Relaxed structures: Ru5Rh2Al7

In Ru5Rh2Al7, one Ru atom in 10 (site 2 of 3) was replaced by Cu or Ag. All runs used one cell of 28 atoms, in which the atoms and the lattice relaxed.

Ru5Rh2Al7 (P2/m), relaxed in r2SCAN (our DFT code):
{"group": "P2/m", "cell": {"a": 6.671, "b": 2.974, "c": 9.427, "beta": 98.07}, "sites": [["Al", "1a", 0, 0, 0], ["Al", "2m", 0.1454, 0, 0.7137], ["Al", "2m", 0.2863, 0, 0.4311], ["Al", "2m", 0.4313, 0, 0.1414], ["Rh", "2n", 0.143, 0.5, 0.215], ["Ru", "1f", 0, 0.5, 0.5], ["Ru", "2n", 0.2832, 0.5, 0.9294], ["Ru", "2n", 0.4309, 0.5, 0.6438]]}

Ru5Rh2Al7 (P2/m), relaxed in PBEsol (our DFT code):
{"group": "P2/m", "cell": {"a": 6.659, "b": 2.966, "c": 9.412, "beta": 98.09}, "sites": [["Al", "1a", 0, 0, 0], ["Al", "2m", 0.1447, 0, 0.7138], ["Al", "2m", 0.286, 0, 0.4305], ["Al", "2m", 0.4309, 0, 0.1417], ["Rh", "2n", 0.1431, 0.5, 0.2148], ["Ru", "1f", 0, 0.5, 0.5], ["Ru", "2n", 0.2837, 0.5, 0.9291], ["Ru", "2n", 0.4302, 0.5, 0.6435]]}

Ru5Rh2Al7 (P2/m), relaxed in BEEF-vdW (VASP):
{"group": "P2/m", "cell": {"a": 6.735, "b": 3.003, "c": 9.517, "beta": 98.07}, "sites": [["Al", "1a", 0, 0, 0], ["Al", "2m", 0.1456, 0, 0.7136], ["Al", "2m", 0.2864, 0, 0.4314], ["Al", "2m", 0.4315, 0, 0.1414], ["Rh", "2n", 0.143, 0.5, 0.2151], ["Ru", "1f", 0, 0.5, 0.5], ["Ru", "2n", 0.2832, 0.5, 0.9293], ["Ru", "2n", 0.4311, 0.5, 0.6439]]}

Ru5Rh2Al7 (P2/m), relaxed in HSE06 (our DFT code):
{"group": "P2/m", "cell": {"a": 6.638, "b": 2.974, "c": 9.386, "beta": 98.14}, "sites": [["Al", "1a", 0, 0, 0], ["Al", "2m", 0.1484, 0, 0.7132], ["Al", "2m", 0.2878, 0, 0.4334], ["Al", "2m", 0.4328, 0, 0.1411], ["Rh", "2n", 0.1419, 0.5, 0.216], ["Ru", "1f", 0, 0.5, 0.5], ["Ru", "2n", 0.282, 0.5, 0.9307], ["Ru", "2n", 0.433, 0.5, 0.6451]]}

Cu substituting for Ru (site 2 of 3) in Ru5Rh2Al7 (P2/m), 1 in 10, relaxed in r2SCAN (our DFT code):
28
Lattice="0 -5.9718 0 6.6522 0 0.0037 -1.3252 2.9859 9.3031" pbc="T T T"
Al 0.008 -2.982 0.009
Al 0.008 -0.004 0.009
Ru 4.675 -4.479 0.731
Ru 4.684 -1.493 0.653
Al 2.687 -2.953 1.271
Al 2.687 -0.033 1.271
Rh 0.729 -4.479 2.041
Rh 0.692 -1.493 1.996
Al 5.336 -2.942 2.658
Al 5.336 -0.043 2.658
Cu 3.317 -4.479 3.313
Ru 3.295 -1.493 3.305
Al 1.289 -2.949 4.037
Al 1.289 -0.037 4.037
Ru 5.929 -4.479 4.619
Ru 5.955 -1.493 4.663
Al 3.989 -2.949 5.329
Al 3.989 -0.037 5.329
Ru 2.035 1.493 5.929
Ru 2.014 -1.493 6.002
Al 0.023 -2.985 6.625
Al 0.023 -0.001 6.625
Rh 4.663 -1.493 7.343
Rh 4.656 1.493 7.292
Al 2.646 -2.984 7.991
Al 2.646 -0.002 7.991
Ru 0.648 1.493 8.606
Ru 0.654 -1.493 8.66

Cu substituting for Ru (site 2 of 3) in Ru5Rh2Al7 (P2/m), 1 in 10, relaxed in PBEsol (our DFT code):
28
Lattice="0 -5.9551 0 6.6406 0 0.0022 -1.325 2.9775 9.2898" pbc="T T T"
Al 0.005 -2.973 0.008
Al 0.005 -0.005 0.008
Ru 4.662 -4.466 0.723
Ru 4.67 -1.489 0.656
Al 2.678 -2.948 1.278
Al 2.678 -0.029 1.278
Rh 0.721 -4.466 2.032
Rh 0.69 -1.489 1.993
Al 5.325 -2.94 2.653
Al 5.325 -0.038 2.653
Cu 3.311 -4.466 3.31
Ru 3.292 -1.489 3.303
Al 1.29 -2.946 4.024
Al 1.29 -0.032 4.024
Ru 5.926 -4.466 4.612
Ru 5.945 -1.489 4.651
Al 3.983 -2.947 5.319
Al 3.983 -0.03 5.319
Ru 2.028 1.489 5.93
Ru 2.009 -1.489 5.988
Al 0.018 -2.975 6.615
Al 0.018 -0.002 6.615
Rh 4.654 -1.489 7.328
Rh 4.648 1.489 7.282
Al 2.644 -2.975 7.978
Al 2.644 -0.002 7.978
Ru 0.652 -1.489 8.645
Ru 0.647 1.489 8.596

Cu substituting for Ru (site 2 of 3) in Ru5Rh2Al7 (P2/m), 1 in 10, relaxed in BEEF-vdW (VASP):
28
Lattice="0 -6.0312 0 6.7165 0 0.003 -1.3391 3.0156 9.3943" pbc="T T T"
Al 0.007 -3.012 0.01
Al 0.007 -0.004 0.01
Ru 4.719 -4.523 0.738
Ru 4.729 -1.508 0.659
Al 2.714 -2.982 1.282
Al 2.714 -0.034 1.282
Rh 0.7 -1.508 2.016
Rh 0.737 -4.523 2.061
Al 5.387 -2.972 2.683
Al 5.387 -0.044 2.683
Cu 3.348 -4.523 3.346
Ru 3.326 -1.508 3.337
Al 1.3 -2.978 4.078
Al 1.3 -0.038 4.078
Ru 5.987 -4.523 4.663
Ru 6.012 -1.508 4.707
Al 4.027 -2.979 5.379
Al 4.027 -0.036 5.379
Ru 2.054 1.508 5.99
Ru 2.034 -1.508 6.061
Al 0.023 -3.014 6.688
Al 0.023 -0.002 6.688
Rh 4.708 -1.508 7.414
Rh 4.701 1.508 7.363
Al 2.67 -3.013 8.07
Al 2.67 -0.002 8.07
Ru 0.659 -1.508 8.744
Ru 0.652 1.508 8.689

Cu substituting for Ru (site 2 of 3) in Ru5Rh2Al7 (P2/m), 1 in 10, relaxed in HSE06 (our DFT code):
28
Lattice="0 -5.958 0 6.6322 0 0.0051 -1.3193 2.979 9.2715" pbc="T T T"
Al 0.01 -2.974 0.008
Al 0.01 -0.005 0.008
Ru 4.677 -1.49 0.645
Ru 4.669 -4.469 0.735
Al 2.686 -2.937 1.25
Al 2.686 -0.042 1.25
Rh 0.734 -4.469 2.04
Rh 0.692 -1.49 1.989
Al 5.325 -2.924 2.649
Al 5.325 -0.055 2.649
Cu 3.305 -4.469 3.299
Ru 3.28 -1.49 3.29
Al 1.273 -2.932 4.036
Al 1.273 -0.047 4.036
Ru 5.904 -4.469 4.604
Ru 5.936 -1.49 4.653
Al 3.977 -2.931 5.317
Al 3.977 -0.048 5.317
Ru 2.032 1.49 5.902
Ru 2.01 -1.49 5.988
Al 0.031 -2.977 6.602
Al 0.031 -0.002 6.602
Rh 4.65 -1.49 7.324
Rh 4.644 1.49 7.265
Al 2.632 -2.976 7.967
Al 2.632 -0.003 7.967
Ru 0.65 -1.49 8.636
Ru 0.646 1.49 8.574

Ag substituting for Ru (site 2 of 3) in Ru5Rh2Al7 (P2/m), 1 in 10, relaxed in r2SCAN (our DFT code):
28
Lattice="0 -5.9921 0 6.6797 0 0.0023 -1.3328 2.9961 9.3435" pbc="T T T"
Al 0.013 -2.994 0.01
Al 0.013 -0.002 0.01
Ru 4.714 -1.498 0.645
Ru 4.702 -4.494 0.717
Al 2.698 -2.936 1.229
Al 2.698 -0.06 1.229
Rh 0.725 -4.494 2.042
Rh 0.707 -1.498 1.999
Al 5.396 -2.93 2.65
Al 5.396 -0.066 2.65
Ag 3.322 -4.494 3.323
Ru 3.31 -1.498 3.318
Al 1.258 -2.935 4.075
Al 1.258 -0.061 4.075
Ru 5.953 -4.494 4.644
Ru 5.968 -1.498 4.689
Al 4.008 -2.936 5.397
Al 4.008 -0.06 5.397
Ru 2.015 -1.498 6.038
Ru 2.033 1.498 5.968
Al 0.018 -2.994 6.653
Al 0.018 -0.002 6.653
Rh 4.675 1.498 7.33
Rh 4.683 -1.498 7.387
Al 2.654 -2.995 8.025
Al 2.654 -0.001 8.025
Ru 0.643 1.498 8.628
Ru 0.653 -1.498 8.692

Ag substituting for Ru (site 2 of 3) in Ru5Rh2Al7 (P2/m), 1 in 10, relaxed in PBEsol (our DFT code):
28
Lattice="0 -5.9745 0 6.6674 0 0.0016 -1.3313 2.9872 9.3273" pbc="T T T"
Al 0.01 -2.985 0.009
Al 0.01 -0.002 0.009
Ru 4.701 -1.494 0.648
Ru 4.688 -4.481 0.712
Al 2.69 -2.931 1.236
Al 2.69 -0.056 1.236
Rh 0.721 -4.481 2.034
Rh 0.706 -1.494 1.994
Al 5.384 -2.927 2.646
Al 5.384 -0.06 2.646
Ag 3.317 -4.481 3.319
Ru 3.305 -1.494 3.316
Al 1.26 -2.931 4.061
Al 1.26 -0.056 4.061
Ru 5.949 -4.481 4.637
Ru 5.957 -1.494 4.677
Al 4.002 -2.934 5.385
Al 4.002 -0.053 5.385
Ru 2.011 -1.494 6.024
Ru 2.027 1.494 5.965
Al 0.013 -2.984 6.641
Al 0.013 -0.003 6.641
Rh 4.667 1.494 7.319
Rh 4.674 -1.494 7.371
Al 2.652 -2.986 8.011
Al 2.652 -0.001 8.011
Ru 0.642 1.494 8.613
Ru 0.653 -1.494 8.673

Ag substituting for Ru (site 2 of 3) in Ru5Rh2Al7 (P2/m), 1 in 10, relaxed in BEEF-vdW (VASP):
28
Lattice="0 -6.0521 0 6.7449 0 0.0017 -1.3466 3.026 9.435" pbc="T T T"
Al 0.012 -3.024 0.01
Al 0.012 -0.002 0.01
Ru 4.747 -4.539 0.724
Ru 4.761 -1.513 0.65
Al 2.725 -2.964 1.238
Al 2.725 -0.062 1.238
Rh 0.716 -1.513 2.017
Rh 0.733 -4.539 2.062
Al 5.449 -2.958 2.675
Al 5.449 -0.068 2.675
Ag 3.354 -4.539 3.355
Ru 3.341 -1.513 3.35
Al 1.268 -2.963 4.117
Al 1.268 -0.063 4.117
Ru 6.012 -4.539 4.689
Ru 6.023 -1.513 4.734
Al 4.047 -2.965 5.45
Al 4.047 -0.061 5.45
Ru 2.053 1.513 6.029
Ru 2.035 -1.513 6.098
Al 0.018 -3.023 6.716
Al 0.018 -0.003 6.716
Rh 4.72 1.513 7.402
Rh 4.729 -1.513 7.46
Al 2.678 -3.025 8.104
Al 2.678 -0.001 8.104
Ru 0.647 1.513 8.709
Ru 0.658 -1.513 8.775

Ag substituting for Ru (site 2 of 3) in Ru5Rh2Al7 (P2/m), 1 in 10, relaxed in HSE06 (our DFT code):
28
Lattice="0 -5.9739 0 6.6581 0 0.0023 -1.3284 2.9869 9.3125" pbc="T T T"
Al 0.013 -2.984 0.008
Al 0.013 -0.003 0.008
Ru 4.703 -1.493 0.638
Ru 4.693 -4.48 0.718
Al 2.695 -2.922 1.215
Al 2.695 -0.065 1.215
Rh 0.724 -4.48 2.038
Rh 0.704 -1.493 1.992
Al 5.379 -2.913 2.642
Al 5.379 -0.074 2.642
Ag 3.308 -4.48 3.308
Ru 3.296 -1.493 3.304
Al 1.247 -2.921 4.071
Al 1.247 -0.066 4.071
Ru 5.929 -4.48 4.628
Ru 5.95 -1.493 4.677
Al 3.995 -2.919 5.38
Al 3.995 -0.068 5.38
Ru 2.028 1.493 5.944
Ru 2.01 -1.493 6.021
Al 0.025 -2.986 6.631
Al 0.025 -0.001 6.631
Rh 4.659 1.493 7.303
Rh 4.667 -1.493 7.363
Al 2.637 -2.985 7.999
Al 2.637 -0.002 7.999
Ru 0.64 1.493 8.6
Ru 0.647 -1.493 8.667
